Relaxed structures: AgAsS2

One point defect at a time was put into AgAsS2: S-on-As antisite; Ag interstitial. The perfect cell has 24 atoms. Its lattice was held, and the atoms relaxed.

AgAsS2 (R-3), relaxed in PBEsol (VASP):
{"group": "R-3", "cell": {"a": 13.742, "c": 9.019}, "sites": [["Ag", "18f", 0.0007, 0.5854, 0.676], ["As", "18f", 0.0465, 0.1652, 0.312], ["S", "18f", 0.0214, 0.4412, 0.8291], ["S", "18f", 0.044, 0.1623, 0.8154]]}

A neutral S-on-As antisite in AgAsS2 (R-3), 24-atom cell, relaxed in PBEsol (VASP):
24
Lattice="6.8709 3.9669 3.0065 -6.8709 3.9669 3.0065 0 -7.9338 3.0065" pbc="T T T"
S -2.246 0.313 1.449
S 0.482 -1.834 1.675
S 1.5 1.528 1.812
S -0.291 2.049 2.712
As -1.55 -1.355 2.785
As 1.962 -0.593 2.906
Ag 1.087 -3.956 2.992
Ag -3.974 1.131 3.083
Ag 3.043 2.96 3.103
S -0.893 -4.321 4.523
S 3.124 -2.916 4.46
S -4.167 -1.269 4.532
S -3.187 3.01 4.504
S 4.16 1.068 4.582
S 0.984 4.283 4.629
Ag -2.945 -2.969 5.936
Ag 4.061 -1.128 6.045
Ag -1.098 4.005 5.955
As 0.515 -1.986 6.22
As -1.969 0.553 6.164
As 1.445 1.425 6.163
S -1.436 -1.417 7.317
S 1.918 -0.483 7.344
S -0.524 1.899 7.34

A neutral Ag interstitial in AgAsS2 (R-3), 24-atom cell, relaxed in PBEsol (VASP):
{"group": "R-3", "cell": {"a": 13.742, "c": 9.019}, "sites": [["Ag", "3b", 0, 0, 0.5], ["Ag", "18f", 0.0055, 0.4153, 0.3255], ["As", "18f", 0.0448, 0.1635, 0.2963], ["S", "18f", 0.0133, 0.4374, 0.8203], ["S", "18f", 0.0437, 0.1635, 0.8307]]}
